Relaxed structures: GaP

In GaP, every Ga atom was replaced by Al or In. Each began in the structure of GaP, and the atoms and the lattice relaxed within its symmetry.

AlP (F-43m), held on the lattice of GaP, relaxed in PBEsol (Quantum ESPRESSO):
{"group": "F-43m", "cell": {"a": 5.439}, "sites": [["Al", "4a", 0, 0, 0], ["P", "4c", 0.25, 0.25, 0.25]]}
